Relaxed structures: HgMg3S3Se

Films of HgMg3S3Se with (11-20) faces were cut to different thicknesses. Each has the bulk's composition, and bare surfaces. Indices refer to the conventional cell of the ordered crystal (P3m1). The in-plane lattice was held at the bulk's, and all atoms relaxed.

The (11-20) surface of HgMg3S3Se (P3m1), 4.1 Å film, relaxed in PBE:
16
Lattice="13.4622 0 0 0 7.1677 0 0 0 15.0691" pbc="T T F"
S 1.65 0.224 6.438
Se 7.945 0.224 6.446
S 10.973 3.807 6.411
S 4.673 3.808 6.724
Hg 13.041 0.224 7.544
Mg 3.041 2.016 7.535
Mg 6.28 2.016 7.534
Mg 9.612 2.015 7.535
Hg 13.041 3.808 7.525
Mg 3.041 5.6 7.534
Mg 6.28 5.6 7.535
Mg 9.612 5.599 7.534
S 4.673 0.224 8.345
S 1.65 3.808 8.631
Se 7.945 3.808 8.623
S 10.973 0.223 8.659

The (11-20) surface of HgMg3S3Se (P3m1), 6.2 Å film, relaxed in PBE:
24
Lattice="13.4622 0 0 0 7.1677 0 0 0 17.1383" pbc="T T F"
Se 7.609 0.984 6.316
S 1.035 6.169 6.324
S 4.202 3.457 6.481
S 10.828 3.638 6.459
Mg 6.544 3.211 6.766
Hg 13.211 4.116 6.754
Mg 10.023 1.419 6.894
Mg 3.314 5.62 6.875
Hg 0.363 0.112 8.569
Mg 3.43 2.378 8.569
S 0.96 2.587 8.569
Se 7.604 4.682 8.569
Mg 10.2 4.775 8.569
S 4.263 7.132 8.569
Mg 6.791 7.144 8.569
S 11.038 7.141 8.569
Mg 10.023 1.419 10.245
Mg 3.314 5.62 10.264
Mg 6.544 3.211 10.372
Hg 13.211 4.116 10.384
S 4.202 3.457 10.657
S 10.828 3.638 10.68
Se 7.609 0.984 10.822
S 1.035 6.169 10.814

The (11-20) surface of HgMg3S3Se (P3m1), 8.3 Å film, relaxed in PBE:
32
Lattice="13.4622 0 0 0 7.1677 0 0 0 19.2074" pbc="T T F"
Se 7.584 1.055 6.256
S 1.001 6.053 6.256
S 10.856 3.644 6.45
S 4.209 3.505 6.485
Mg 6.538 3.252 6.859
Hg 13.255 3.974 6.901
Mg 9.93 1.511 7.039
Mg 3.231 5.596 7.041
Hg 0.144 0.091 8.302
Mg 6.722 7.141 8.413
Mg 3.449 2.342 8.471
Mg 10.231 4.814 8.494
S 10.977 0.02 8.641
S 0.982 2.481 8.632
Se 7.625 4.73 8.626
S 4.234 7.133 8.639
Se 7.625 1.146 10.581
S 4.234 3.549 10.568
S 10.977 3.603 10.566
S 0.982 6.065 10.575
Mg 10.231 1.23 10.713
Mg 3.449 5.926 10.736
Mg 6.722 3.557 10.794
Hg 0.144 3.675 10.906
Mg 3.231 2.012 12.167
Mg 9.93 5.095 12.168
Hg 13.255 0.39 12.307
Mg 6.538 6.836 12.348
S 4.209 7.089 12.723
S 10.856 0.06 12.758
S 1.001 2.469 12.952
Se 7.584 4.639 12.952

The (11-20) surface of HgMg3S3Se (P3m1), 10.3 Å film, relaxed in PBE:
40
Lattice="13.4622 0 0 0 7.1677 0 0 0 21.2765" pbc="T T F"
Se 7.586 1.01 6.268
S 1.036 6.157 6.284
S 4.184 3.46 6.518
S 10.771 3.626 6.493
Hg 13.108 4.21 6.69
Mg 6.521 3.212 6.804
Mg 9.939 1.44 7.032
Mg 3.25 5.573 7.024
S 0.942 2.554 8.448
Hg 0.227 0.112 8.47
Se 7.595 4.718 8.544
Mg 6.73 7.141 8.462
Mg 3.407 2.355 8.553
Mg 10.192 4.772 8.592
S 4.239 7.148 8.603
S 11.007 7.126 8.613
Se 7.621 1.124 10.638
Mg 10.255 1.158 10.638
S 4.191 3.54 10.638
Mg 6.669 3.531 10.638
Hg 0.093 3.561 10.638
S 10.924 3.559 10.638
Mg 3.475 5.948 10.638
S 0.994 6.041 10.638
Mg 3.407 2.355 12.724
Se 7.595 4.718 12.733
Mg 10.192 4.772 12.684
S 4.239 7.148 12.674
S 11.007 7.126 12.663
Hg 0.227 0.112 12.807
S 0.942 2.554 12.829
Mg 6.73 7.141 12.815
Mg 9.939 1.44 14.244
Mg 3.25 5.573 14.252
Mg 6.521 3.212 14.472
Hg 13.108 4.21 14.587
S 4.184 3.46 14.759
S 10.771 3.626 14.783
Se 7.586 1.01 15.008
S 1.036 6.157 14.993
